Tetragonal Ba7Sb3N2 from first principles

Ba7Sb3N2 was modelled from Ba7Bi3O2 (I4/mmm) by replacing O by N, then replacing Bi by Sb.

How was it computed?
Structure relaxed by r2SCAN in the program VASP. Relaxed separately: PBEsol (VASP) and the machine-learned potential PET-MAD-S 1.6.

Computing times, on virtual CPUs of a shared Intel Xeon server
Method | k-points | One run
r2SCAN (VASP) | 6×6×6 | 4.1 min on 12 CPUs
PBEsol (VASP) | 6×6×6 | 2.6 min on 8 CPUs
mTASK (VASP) | 6×6×6 | 7.4 min on 4 CPUs
PET-MAD-S 1.6 | n/a | under 1 s on 1 CPU
One run is the wall time to compute the 12-atom cell from scratch, at fixed geometry with those k-points, plus any analysis of its bands, orbitals and charges, which differs between methods.

The density of states is a broadened average over interpolated bands, and can be 20% or more from the value at the Fermi level itself.

What does the calculation predict?
Method | Formation energy (eV/atom) | Volume per atom (Å³) | Bulk modulus (GPa) | Density of states within 0.4 eV of E_F (states/eV per atom)
r2SCAN | −1.080 | 35.42 | n/a | 0.60
PBEsol | −0.912 | 33.88 | n/a | 0.56
PET-MAD-S 1.6 | −1.092 | 35.25 | 37 | n/a

It has no band gap in r2SCAN, and the states at the Fermi level are mainly N p and Sb p.

What is known of its stability?
At 0 K, PET-MAD-S 1.6 finds it unstable, with imaginary vibration at the zone centre (down to 116i cm⁻¹).

Where are the atoms?
The crystal is tetragonal (I4/mmm). Its primitive cell in extended XYZ format, in Å:
12
Lattice="0 -5.3765 0 -5.3765 0 0 2.6883 -2.6883 -14.7038" pbc="T T T"
N -2.688 -2.688 -11.878
N 0 -5.377 -2.826
Ba 0 0 0
Ba -2.688 -2.688 -8.826
Ba 0 -5.377 -5.878
Ba -2.688 -5.377 -11.841
Ba 0 -2.688 -2.862
Ba 0 -2.688 -11.841
Ba -2.688 -5.377 -2.862
Sb -2.688 -2.688 0
Sb -2.688 -2.688 -5.28
Sb 0 -5.377 -9.424